Monoclinic C5H5FAtN from first principles

This crystal was modelled from C5H5ClIN (P21/m) by replacing Cl by F, then replacing I by At.

VASP relaxed the cell in HSE06+D3, with PBE PAW potentials (H, C, N, F, At), a 520 eV cutoff, Gaussian smearing of 0.02 eV, 25% exact exchange screened at 0.2 1/Å, and energies, forces and stresses corrected to twice the k-points along each axis by r2SCAN's change. A copy was also relaxed with r2SCAN+D3(BJ) (our DFT code).

Computing times, on virtual CPUs of a shared AMD EPYC server
Method | k-points | One run
HSE06+D3 (VASP) | 3×3×3 | not given
r2SCAN+D3(BJ) (our DFT code) | 3×4×3 | 1.7 min on 1 CPU
r2SCAN-L (VASP) | 3×4×3 | not given
r2SCAN+D4 (our DFT code) | 3×4×3 | 57 s on 1 CPU
Hartree-Fock (VASP) | 2×2×2 | not given
One run is the wall time to compute the 26-atom cell from scratch, at fixed geometry with those k-points, plus any analysis of its bands, orbitals and charges, which differs between methods. Semilocal runs correct the energies, forces and stresses of HSE06+D3 (VASP) for a coarse k-mesh, and a single run's time leaves them out.

The formation energy's elemental references include diamond-cubic C. Spin-orbit coupling splits the 6p bands of At by 2 eV or more, so the gaps, masses and densities of states of a method without it are rough. HSE06+D3 (VASP): In tests on layered crystals, this functional mostly had a layer's own lattice within 1%, but put the layers 2 to 3% too far apart. The HSE06+D3 k-mesh is coarse, which can put its gap about 0.05 eV off.

The crystal is monoclinic, P21/m (No. 11), with a = 6.873 Å, b = 6.393 Å, c = 8.839 Å, β = 104.3°. Its sites are H 2e (0.278, 1/4, 0.533), 2e (0.573, 3/4, 0.174), 2e (0.217, 1/4, 0.992), 2e (0.308, 3/4, 0.371), 2e (0.097, 3/4, 0.562); C 2e (0.183, 1/4, 0.614), 2e (0.268, 1/4, 0.772), 2e (0.051, 3/4, 0.178), 2e (0.146, 3/4, 0.333), 2e (0.025, 3/4, 0.438); N 2e (0.148, 1/4, 0.872); F 2e (0.147, 3/4, 0.065); At 2e (0.442, 1/4, 0.250).

At 0 K, rVV10 in our DFT code finds no imaginary vibration at the zone centre, though the machine-learned potential PET-MAD-S 1.6+D3(BJ) finds it unstable, with imaginary vibration at the zone centre (down to 32i cm⁻¹).

Property | Method and value
Band gap (eV) | HSE06+D3 gives 2.72, r2SCAN+D3(BJ) gives 2.03
Formation energy (eV/atom) | r2SCAN+D3(BJ) gives −0.267
Volume per atom (Å³) | HSE06+D3 gives 14.48, r2SCAN+D3(BJ) gives 14.12

In HSE06+D3 the gap is nearly direct. Hartree-Fock typically makes a semiconductor's gap 5.9 eV too wide. Hartree-Fock in the program VASP disagrees on the band gap, giving 9.02 eV.